Relaxed structures: La4S3Se3

The amount of Cl in La4S3Se3 was varied, by putting it in place of one S atom (site 1 of 3) in cells of 40 and 20 atoms. In each cell the atoms and the lattice relaxed.

Cl substituting for S (site 1 of 3) in La4S3Se3 (Pmc21), 8.33% Cl, relaxed in PBE+D3(BJ) (GPAW):
40
Lattice="8.2929 0 0 0 -11.0068 -0.0085 -4.1464 -0.0088 -11.3418" pbc="T T T"
La 0.05 -0.707 -11.226
La 4.096 -0.707 -11.226
Cl -2.073 -9.67 -10.805
S 2.073 -9.682 -10.782
Se 0.013 -3.385 -9.932
Se 4.133 -3.385 -9.932
La 0.048 -8.215 -9.193
La 4.098 -8.215 -9.193
Se -2.073 -6.03 -8.765
Se 2.073 -6.02 -8.759
S -0.016 -0.512 -8.28
S 4.163 -0.512 -8.28
La -2.073 -2.612 -7.789
La 2.073 -2.601 -7.783
Se -2.073 -8.902 -7.105
Se 2.073 -8.899 -7.062
S 0.003 -4.105 -6.226
S 4.144 -4.105 -6.226
La -2.073 -6.149 -5.825
La 2.073 -6.142 -5.813
La -0.007 -10.372 -5.539
La 4.154 -10.372 -5.539
S 2.073 -1.344 -5.121
S 6.22 -1.35 -5.111
Se -0.014 -7.644 -4.296
Se 4.16 -7.644 -4.296
La 0.006 -2.805 -3.584
La 4.14 -2.805 -3.584
Se 2.073 -5.025 -3.074
Se 6.22 -5.023 -3.082
S 0.03 -10.433 -2.543
S 4.117 -10.433 -2.543
La 2.073 -8.303 -2.218
La 6.22 -8.387 -2.109
Se 2.073 -2.106 -1.411
Se 6.22 -2.127 -1.438
S 0.022 -6.933 -0.52
S 4.125 -6.933 -0.52
La 6.22 -4.865 -0.147
La 2.073 -4.849 -0.128
